Crystal record: HfBiCl (P3m1)

HfBiCl was built from HfAsCl (P3m1; itself made from SnSe2 by substitution) by replacing As by Bi.

How was it computed?
Structure relaxed by PBE+D3(BJ) in the program VASP. Relaxed separately: r2SCAN+rVV10 (VASP) and LDA (Quantum ESPRESSO).

Computing times, on virtual CPUs of a shared server
Method | k-points | One run
PBE+D3(BJ) (VASP) | 12×12×7 | not given
LDA (Quantum ESPRESSO) | 12×12×7 | 2 min on 4 CPUs
r2SCAN+rVV10 (VASP) | 12×12×7 | not given
HSE06 (VASP) | 7×7×4 | not given
One run is the wall time to compute the 3-atom cell from scratch, at fixed geometry with those k-points, plus any analysis of its bands, orbitals and charges, which differs between methods.

The cell's proportions changed by 41% as it relaxed. The density of states is a broadened average over interpolated bands, and can be 20% or more from the value at the Fermi level itself. PBE+D3(BJ): This metal's shear constants change too much with the k-mesh or smearing to give. The Fermi velocity is from interpolated bands, which at times puts it 10 to 20% too low.

What does the calculation predict?
Formation energy (eV/atom): PBE+D3(BJ) gives −0.838, r2SCAN+rVV10 gives −0.908, LDA gives −0.943
Volume per atom (Å³): PBE+D3(BJ) gives 24.19, r2SCAN+rVV10 gives 24.79, LDA gives 23.54
Bulk modulus (GPa): PBE+D3(BJ) gives 42
Density of states at E_F (states/eV per atom): PBE+D3(BJ) gives 0.56, r2SCAN+rVV10 gives 0.55, LDA gives 0.55
Mean Fermi velocity (10⁵ m/s): PBE+D3(BJ) gives 4.3, r2SCAN+rVV10 gives 4.3, LDA gives 4.3

It has no band gap in PBE+D3(BJ), and the states at the Fermi level are mainly Hf d and Bi p.

What is known of its stability?
At 0 K, local-orbital rev-vdW-DF2 in the program CP2K finds no imaginary vibration at the zone centre.

Where are the atoms?
The crystal is trigonal (P3m1). Its primitive cell in fractional coordinates:
a, b, c = 3.313, 3.313, 7.635 Å; α, β, γ = 90°, 90°, 120°
Cl 0 0 0.7385
Bi 0.6667 0.3333 0.2933
Hf 0.3333 0.6667 0.9682